Relaxed structures: ZrCo2

In ZrCo2, one Zr atom in 8 was replaced by Hf, Ta or W. All runs used one cell of 24 atoms, in which the atoms and the lattice relaxed.

Hf substituting for Zr in ZrCo2 (Fd-3m), 1 in 8, relaxed in r2SCAN (VASP):
{"group": "P-43m", "cell": {"a": 6.833}, "sites": [["Co", "4e", 0.375, 0.375, 0.375], ["Co", "12i", 0.1245, 0.1245, 0.3734], ["Hf", "1a", 0, 0, 0], ["Zr", "3c", 0, 0.5, 0.5], ["Zr", "4e", 0.25, 0.25, 0.75]]}

Hf substituting for Zr in ZrCo2 (Fd-3m), 1 in 8, relaxed in PBEsol (GPAW):
{"group": "P-43m", "cell": {"a": 6.806}, "sites": [["Co", "4e", 0.375, 0.375, 0.375], ["Co", "12i", 0.1246, 0.1246, 0.3739], ["Hf", "1a", 0, 0, 0], ["Zr", "3c", 0, 0.5, 0.5], ["Zr", "4e", 0.2503, 0.2503, 0.7497]]}

Ta substituting for Zr in ZrCo2 (Fd-3m), 1 in 8, relaxed in r2SCAN (VASP):
{"group": "P-43m", "cell": {"a": 6.818}, "sites": [["Co", "4e", 0.3752, 0.3752, 0.3752], ["Co", "12i", 0.1229, 0.1229, 0.3703], ["Ta", "1a", 0, 0, 0], ["Zr", "3c", 0, 0.5, 0.5], ["Zr", "4e", 0.2489, 0.2489, 0.7511]]}

Ta substituting for Zr in ZrCo2 (Fd-3m), 1 in 8, relaxed in PBEsol (GPAW):
{"group": "P-43m", "cell": {"a": 6.79}, "sites": [["Co", "4e", 0.3751, 0.3751, 0.3751], ["Co", "12i", 0.1231, 0.1231, 0.3709], ["Ta", "1a", 0, 0, 0], ["Zr", "3c", 0, 0.5, 0.5], ["Zr", "4e", 0.2489, 0.2489, 0.7511]]}

W substituting for Zr in ZrCo2 (Fd-3m), 1 in 8, relaxed in r2SCAN (VASP):
{"group": "P-43m", "cell": {"a": 6.806}, "sites": [["Co", "4e", 0.3756, 0.3756, 0.3756], ["Co", "12i", 0.1224, 0.1224, 0.3692], ["W", "1a", 0, 0, 0], ["Zr", "3c", 0, 0.5, 0.5], ["Zr", "4e", 0.2459, 0.2459, 0.7541]]}

W substituting for Zr in ZrCo2 (Fd-3m), 1 in 8, relaxed in PBEsol (GPAW):
{"group": "P-43m", "cell": {"a": 6.778}, "sites": [["Co", "4e", 0.3754, 0.3754, 0.3754], ["Co", "12i", 0.1225, 0.1225, 0.3696], ["W", "1a", 0, 0, 0], ["Zr", "3c", 0, 0.5, 0.5], ["Zr", "4e", 0.2463, 0.2463, 0.7537]]}
